Relaxed structures: Sn2PtS3Se3

Biaxial strain was applied to Sn2PtS3Se3 in the (0001) plane. Positive strain is tensile. Indices refer to the conventional cell of the ordered crystal (P3m1). The atoms and the rest of the lattice relaxed, so that the only stress is the imposed one.

Sn2PtS3Se3 (P3m1), -1.6% biaxial strain in the (0001) plane, relaxed in HSE06+D3 (VASP):
{"group": "P3m1", "cell": {"a": 3.628, "c": 18.046}, "sites": [["Pt", "1a", 0, 0, 0.0082], ["S", "1b", "1/3", "2/3", 0.0738], ["S", "1c", "2/3", "1/3", 0.2378], ["S", "1c", "2/3", "1/3", 0.5883], ["Se", "1b", "1/3", "2/3", 0.4086], ["Se", "1b", "1/3", "2/3", 0.7593], ["Se", "1c", "2/3", "1/3", 0.9357], ["Sn", "1a", 0, 0, 0.3188], ["Sn", "1a", 0, 0, 0.6694]]}

Sn2PtS3Se3 (P3m1), -1.6% biaxial strain in the (0001) plane, relaxed in rev-vdW-DF2 (VASP):
{"group": "P3m1", "cell": {"a": 3.68, "c": 17.372}, "sites": [["Pt", "1a", 0, 0, 0.0104], ["S", "1b", "1/3", "2/3", 0.079], ["S", "1c", "2/3", "1/3", 0.2307], ["S", "1c", "2/3", "1/3", 0.5833], ["Se", "1b", "1/3", "2/3", 0.4118], ["Se", "1b", "1/3", "2/3", 0.7648], ["Se", "1c", "2/3", "1/3", 0.9339], ["Sn", "1a", 0, 0, 0.3167], ["Sn", "1a", 0, 0, 0.6693]]}

Sn2PtS3Se3 (P3m1), -1.6% biaxial strain in the (0001) plane, relaxed in r2SCAN+D3(BJ) (VASP):
{"group": "P3m1", "cell": {"a": 3.643, "c": 17.731}, "sites": [["Pt", "1a", 0, 0, 0.0095], ["S", "1b", "1/3", "2/3", 0.077], ["S", "1c", "2/3", "1/3", 0.2357], ["S", "1c", "2/3", "1/3", 0.5852], ["Se", "1b", "1/3", "2/3", 0.4105], ["Se", "1b", "1/3", "2/3", 0.7603], ["Se", "1c", "2/3", "1/3", 0.9348], ["Sn", "1a", 0, 0, 0.3187], ["Sn", "1a", 0, 0, 0.6683]]}

Sn2PtS3Se3 (P3m1), -0.8% biaxial strain in the (0001) plane, relaxed in HSE06+D3 (VASP):
{"group": "P3m1", "cell": {"a": 3.657, "c": 17.9}, "sites": [["Pt", "1a", 0, 0, 0.0082], ["S", "1b", "1/3", "2/3", 0.0734], ["S", "1c", "2/3", "1/3", 0.2371], ["S", "1c", "2/3", "1/3", 0.5888], ["Se", "1b", "1/3", "2/3", 0.4081], ["Se", "1b", "1/3", "2/3", 0.76], ["Se", "1c", "2/3", "1/3", 0.9361], ["Sn", "1a", 0, 0, 0.3182], ["Sn", "1a", 0, 0, 0.67]]}

Sn2PtS3Se3 (P3m1), -0.8% biaxial strain in the (0001) plane, relaxed in rev-vdW-DF2 (VASP):
{"group": "P3m1", "cell": {"a": 3.71, "c": 17.181}, "sites": [["Pt", "1a", 0, 0, 0.0104], ["S", "1b", "1/3", "2/3", 0.0789], ["S", "1c", "2/3", "1/3", 0.2296], ["S", "1c", "2/3", "1/3", 0.5836], ["Se", "1b", "1/3", "2/3", 0.4116], ["Se", "1b", "1/3", "2/3", 0.7659], ["Se", "1c", "2/3", "1/3", 0.9341], ["Sn", "1a", 0, 0, 0.3159], ["Sn", "1a", 0, 0, 0.67]]}

Sn2PtS3Se3 (P3m1), -0.8% biaxial strain in the (0001) plane, relaxed in r2SCAN+D3(BJ) (VASP):
{"group": "P3m1", "cell": {"a": 3.673, "c": 17.579}, "sites": [["Pt", "1a", 0, 0, 0.0096], ["S", "1b", "1/3", "2/3", 0.0768], ["S", "1c", "2/3", "1/3", 0.2349], ["S", "1c", "2/3", "1/3", 0.5855], ["Se", "1b", "1/3", "2/3", 0.4102], ["Se", "1b", "1/3", "2/3", 0.761], ["Se", "1c", "2/3", "1/3", 0.9352], ["Sn", "1a", 0, 0, 0.3181], ["Sn", "1a", 0, 0, 0.6687]]}

Sn2PtS3Se3 (P3m1), +0.8% biaxial strain in the (0001) plane, relaxed in HSE06+D3 (VASP):
{"group": "P3m1", "cell": {"a": 3.716, "c": 17.577}, "sites": [["Pt", "1a", 0, 0, 0.0081], ["S", "1b", "1/3", "2/3", 0.0729], ["S", "1c", "2/3", "1/3", 0.2355], ["S", "1c", "2/3", "1/3", 0.5898], ["Se", "1b", "1/3", "2/3", 0.4073], ["Se", "1b", "1/3", "2/3", 0.7618], ["Se", "1c", "2/3", "1/3", 0.9367], ["Sn", "1a", 0, 0, 0.3168], ["Sn", "1a", 0, 0, 0.6712]]}

Sn2PtS3Se3 (P3m1), +0.8% biaxial strain in the (0001) plane, relaxed in rev-vdW-DF2 (VASP):
{"group": "P3m1", "cell": {"a": 3.77, "c": 16.753}, "sites": [["Pt", "1a", 0, 0, 0.0105], ["S", "1b", "1/3", "2/3", 0.079], ["S", "1c", "2/3", "1/3", 0.2268], ["S", "1c", "2/3", "1/3", 0.5839], ["Se", "1b", "1/3", "2/3", 0.4111], ["Se", "1b", "1/3", "2/3", 0.7687], ["Se", "1c", "2/3", "1/3", 0.9344], ["Sn", "1a", 0, 0, 0.3142], ["Sn", "1a", 0, 0, 0.6714]]}

Sn2PtS3Se3 (P3m1), +0.8% biaxial strain in the (0001) plane, relaxed in r2SCAN+D3(BJ) (VASP):
{"group": "P3m1", "cell": {"a": 3.732, "c": 17.253}, "sites": [["Pt", "1a", 0, 0, 0.0096], ["S", "1b", "1/3", "2/3", 0.0764], ["S", "1c", "2/3", "1/3", 0.2332], ["S", "1c", "2/3", "1/3", 0.5862], ["Se", "1b", "1/3", "2/3", 0.4095], ["Se", "1b", "1/3", "2/3", 0.7627], ["Se", "1c", "2/3", "1/3", 0.9358], ["Sn", "1a", 0, 0, 0.3168], ["Sn", "1a", 0, 0, 0.6699]]}

Sn2PtS3Se3 (P3m1), +1.6% biaxial strain in the (0001) plane, relaxed in HSE06+D3 (VASP):
{"group": "P3m1", "cell": {"a": 3.746, "c": 17.414}, "sites": [["Pt", "1a", 0, 0, 0.0078], ["S", "1b", "1/3", "2/3", 0.0723], ["S", "1c", "2/3", "1/3", 0.2348], ["S", "1c", "2/3", "1/3", 0.5904], ["Se", "1b", "1/3", "2/3", 0.4069], ["Se", "1b", "1/3", "2/3", 0.7628], ["Se", "1c", "2/3", "1/3", 0.9367], ["Sn", "1a", 0, 0, 0.3163], ["Sn", "1a", 0, 0, 0.672]]}

Sn2PtS3Se3 (P3m1), +1.6% biaxial strain in the (0001) plane, relaxed in rev-vdW-DF2 (VASP):
{"group": "P3m1", "cell": {"a": 3.8, "c": 16.509}, "sites": [["Pt", "1a", 0, 0, 0.0102], ["S", "1b", "1/3", "2/3", 0.0788], ["S", "1c", "2/3", "1/3", 0.2252], ["S", "1c", "2/3", "1/3", 0.5842], ["Se", "1b", "1/3", "2/3", 0.4111], ["Se", "1b", "1/3", "2/3", 0.7707], ["Se", "1c", "2/3", "1/3", 0.934], ["Sn", "1a", 0, 0, 0.3134], ["Sn", "1a", 0, 0, 0.6724]]}

Sn2PtS3Se3 (P3m1), +1.6% biaxial strain in the (0001) plane, relaxed in r2SCAN+D3(BJ) (VASP):
{"group": "P3m1", "cell": {"a": 3.762, "c": 17.079}, "sites": [["Pt", "1a", 0, 0, 0.0097], ["S", "1b", "1/3", "2/3", 0.0763], ["S", "1c", "2/3", "1/3", 0.2322], ["S", "1c", "2/3", "1/3", 0.5865], ["Se", "1b", "1/3", "2/3", 0.4091], ["Se", "1b", "1/3", "2/3", 0.7637], ["Se", "1c", "2/3", "1/3", 0.9362], ["Sn", "1a", 0, 0, 0.316], ["Sn", "1a", 0, 0, 0.6704]]}

Sn2PtS3Se3 (P3m1), +1.6% biaxial strain in the (0001) plane, other dimensions held, relaxed in HSE06+D3 (VASP):
{"group": "P3m1", "cell": {"a": 3.746, "c": 17.737}, "sites": [["Pt", "1a", 0, 0, 0.0084], ["S", "1b", "1/3", "2/3", 0.0718], ["S", "1c", "2/3", "1/3", 0.2362], ["S", "1c", "2/3", "1/3", 0.5912], ["Se", "1b", "1/3", "2/3", 0.4054], ["Se", "1b", "1/3", "2/3", 0.7607], ["Se", "1c", "2/3", "1/3", 0.9384], ["Sn", "1a", 0, 0, 0.3163], ["Sn", "1a", 0, 0, 0.6714]]}

Sn2PtS3Se3 (P3m1), +1.6% biaxial strain in the (0001) plane, other dimensions held, relaxed in rev-vdW-DF2 (VASP):
{"group": "P3m1", "cell": {"a": 3.8, "c": 16.982}, "sites": [["Pt", "1a", 0, 0, 0.0102], ["S", "1b", "1/3", "2/3", 0.0772], ["S", "1c", "2/3", "1/3", 0.2277], ["S", "1c", "2/3", "1/3", 0.5864], ["Se", "1b", "1/3", "2/3", 0.4088], ["Se", "1b", "1/3", "2/3", 0.7679], ["Se", "1c", "2/3", "1/3", 0.936], ["Sn", "1a", 0, 0, 0.3135], ["Sn", "1a", 0, 0, 0.6723]]}

Sn2PtS3Se3 (P3m1), +1.6% biaxial strain in the (0001) plane, other dimensions held, relaxed in r2SCAN+D3(BJ) (VASP):
{"group": "P3m1", "cell": {"a": 3.762, "c": 17.419}, "sites": [["Pt", "1a", 0, 0, 0.0097], ["S", "1b", "1/3", "2/3", 0.0752], ["S", "1c", "2/3", "1/3", 0.234], ["S", "1c", "2/3", "1/3", 0.5878], ["Se", "1b", "1/3", "2/3", 0.4077], ["Se", "1b", "1/3", "2/3", 0.7617], ["Se", "1c", "2/3", "1/3", 0.9374], ["Sn", "1a", 0, 0, 0.3163], ["Sn", "1a", 0, 0, 0.6702]]}
